Relaxed structures: PtFe

Films of PtFe with (110) faces were cut to different thicknesses. Each has the bulk's composition, and bare surfaces. Indices refer to the conventional cell of the ordered crystal (P4/mmm). On the cubic axes of the simpler crystal in which Pt and Fe aren't told apart, (110) is of the type {100}. The in-plane lattice was held at the bulk's, and all atoms relaxed.

The (110) surface of PtFe (P4/mmm), 3.8 Å film, spin-polarized, relaxed in PBEsol (VASP):
4
Lattice="3.7117 0 0 0 3.8004 0 0 0 14.9011" pbc="T T F"
Pt 0 1.9 6.519
Fe 1.856 0 6.611
Fe 1.856 1.9 8.291
Pt 0 0 8.382
